Computed properties of CaZn2Ga4 (I4/mmm)

CaZn2Ga4 was built from CaMg2Ga4 (I4/mmm) by replacing Mg by Zn.

r2SCAN: meta-GGA DFT (our DFT code), gave the structure
HSE06: hybrid DFT (our DFT code), relaxed for itself
PBEsol: plane-wave DFT (our DFT code), relaxed for itself
PET-MAD-S 1.6: machine-learned potential, relaxed for itself

Computing times, on virtual CPUs of a shared AMD EPYC server
Method | k-points | One run
r2SCAN (our DFT code) | 9×9×9 | 59 s on 1 CPU
r2SCAN (GPAW) | 9×9×9 | not given
PBEsol (our DFT code) | 9×9×9 | 36 s on 1 CPU
r2SCAN+SOC (our DFT code) | 9×9×9 | 60 s on 2 CPUs
HSE06 (our DFT code) | 7×7×7 | 56 s on 6 CPUs
PET-MAD-S 1.6 | n/a | under 1 s on 1 CPU
One run is the wall time to compute the 7-atom cell from scratch, at fixed geometry with those k-points, plus any analysis of its bands, orbitals and charges, which differs between methods.

The cell's proportions changed by 23% as it relaxed. A machine-learned potential finds that this structure, once disturbed, distorts and gains at least 14 meV per atom. HSE06 tends to make a metal's bands too wide and its moments too large, so a GGA is often nearer to measurement. The density of states is a broadened average over interpolated bands, and can be 20% or more from the value at the Fermi level itself.

The crystal is tetragonal (I4/mmm). Its primitive cell in POSCAR format:
CaZn2Ga4
1.0
-3.6808 3.6808 2.3741
3.6808 -3.6808 2.3741
3.6808 3.6808 -2.3741
Zn Ca Ga
2 1 4
Direct
0.75 0.25 0.5
0.25 0.75 0.5
0 0 0
0.3077 0.3077 0.6154
0.6923 0.6923 0.3846
0.3077 0.6923 0
0.6923 0.3077 0

At 0 K, PBEsol finds it unstable, with imaginary vibration at the zone centre (down to 41i cm⁻¹).

Property | Method and value
Formation energy (eV/atom) | r2SCAN gives −0.202, HSE06 gives −0.194, PBEsol gives −0.213, PET-MAD-S 1.6 gives −0.215
Volume per atom (Å³) | r2SCAN gives 18.38, HSE06 gives 18.92, PBEsol gives 18.02, PET-MAD-S 1.6 gives 18.40
Density of states at E_F (states/eV per atom) | r2SCAN gives 0.27, HSE06 gives 0.26, PBEsol gives 0.30
Highest phonon at Γ (cm⁻¹) | HSE06 gives 292, PBEsol gives 301, PET-MAD-S 1.6 gives 313

It has no band gap in r2SCAN. It has none in HSE06 either.